Relaxed structures: HfWO4

The outermost plane of O on both faces of a (100) film of HfWO4 was replaced by S or Se. The film has 18 atoms in its cell. They relaxed, at the in-plane lattice that an earlier step gave it.

A (100) film of HfWO4, about 10 Å thick ({110} on the underlying tetragonal axes), relaxed in PBEsol (VASP):
18
Lattice="3.021 0 0 0 6.9486 0 0 0 22.5447" pbc="T T F"
O 1.51 3.474 6.521
O 0 1.291 7.554
O 0 5.658 7.554
Hf 0 3.474 7.7
W 1.51 0 7.953
O 1.51 3.474 9.318
O 1.51 0 9.822
Hf 0 0 11.272
O 0 2.068 11.272
W 1.51 3.474 11.272
O 0 4.881 11.272
O 1.51 0 12.723
O 1.51 3.474 13.226
W 1.51 0 14.592
Hf 0 3.474 14.844
O 0 1.291 14.991
O 0 5.658 14.991
O 1.51 3.474 16.023

A (100) film of HfWO4, about 10 Å thick ({110} on the underlying tetragonal axes), with S for the outermost O, relaxed in PBEsol (VASP):
18
Lattice="3.021 0 0 0 6.9486 0 0 0 22.518" pbc="T T F"
S 1.51 3.474 5.882
O 0 1.292 7.617
O 0 5.656 7.617
Hf 0 3.474 7.739
W 1.51 0 7.967
O 1.51 3.474 9.255
O 1.51 0 9.833
Hf 0 0 11.259
O 0 2.074 11.259
W 1.51 3.474 11.259
O 0 4.875 11.259
O 1.51 0 12.685
O 1.51 3.474 13.263
W 1.51 0 14.551
Hf 0 3.474 14.779
O 0 1.292 14.901
O 0 5.656 14.901
S 1.51 3.474 16.637

A (100) film of HfWO4, about 10 Å thick ({110} on the underlying tetragonal axes), with Se for the outermost O, relaxed in PBEsol (VASP):
18
Lattice="3.021 0 0 0 6.9486 0 0 0 22.518" pbc="T T F"
Se 1.51 3.474 5.636
O 0 1.3 7.613
O 0 5.649 7.613
Hf 0 3.474 7.755
W 1.51 0 7.963
O 1.51 3.474 9.245
O 1.51 0 9.829
Hf 0 0 11.259
O 0 2.071 11.259
W 1.51 3.474 11.259
O 0 4.877 11.259
O 1.51 0 12.689
O 1.51 3.474 13.273
W 1.51 0 14.555
Hf 0 3.474 14.763
O 0 1.3 14.905
O 0 5.649 14.905
Se 1.51 3.474 16.882
